Computed properties of InGa5Se4S2 (Cm)

The starting structure is that of GaSe (R3m), with 1/3 of the Se replaced by S and 1/6 of the Ga replaced by In in one ordered arrangement.

Structure relaxed by PBE+D3(BJ) in the program GPAW. Also run on that structure: the hybrid HSE06@PBE (GPAW). Relaxed separately: the machine-learned potential PET-OMat-S+D3(BJ).

Computing times, on virtual CPUs of a shared server
Method | k-points | One run
PBE+D3(BJ) (GPAW) | 7×7×7 | 7.6 min on 8 CPUs
r2SCAN+D3(BJ) (GPAW) | 7×7×7 | 35 min on 8 CPUs
HSE06@PBE (GPAW) | 4×4×4 | 20 min on 6 CPUs
PET-OMat-S+D3(BJ) | n/a | under 1 s on 1 CPU
One run is the wall time to compute the 12-atom cell from scratch, at fixed geometry with those k-points, plus any analysis of its bands, orbitals and charges, which differs between methods.

The formation energy's elemental references include the S8 molecule.

Monoclinic, Cm (No. 8), with a = 16.034 Å, b = 3.766 Å, c = 11.817 Å, β = 124.9°
S 2a (0.0314, 0, 0.7560), 2a (0.0913, 0, 0.4719)
Ga 2a (0.0669, 0, 0.9782), 2a (0.2547, 0, 0.6824), 2a (0.6017, 0, 0.3549), 2a (0.7383, 0, 0.3178), 2a (0.9289, 0, 0.0118)
Se 2a (0.7459, 0, 0.8112), 2a (0.3604, 0, 0.4038), 2a (0.6886, 0, 0.0774), 2a (0.4234, 0, 0.1451)
In 2a (0.4045, 0, 0.6555)

Band gap (eV): PBE+D3(BJ) gives 0.90, HSE06@PBE gives 1.61
Formation energy (eV/atom): PBE+D3(BJ) gives −0.595, PET-OMat-S+D3(BJ) gives −0.586
Volume per atom (Å³): PBE+D3(BJ) gives 24.39, PET-OMat-S+D3(BJ) gives 24.31
Bulk modulus (GPa): PET-OMat-S+D3(BJ) gives 31
Harmonic-mean electron mass (m_e): PBE+D3(BJ) gives 0.128
Harmonic-mean hole mass (m_e): PBE+D3(BJ) gives 0.25

In PBE+D3(BJ) the gap is direct; the valence edge is mainly Se p and S p.

At 0 K, PET-OMat-S+D3(BJ) finds no imaginary vibration in a supercell of 24 atoms.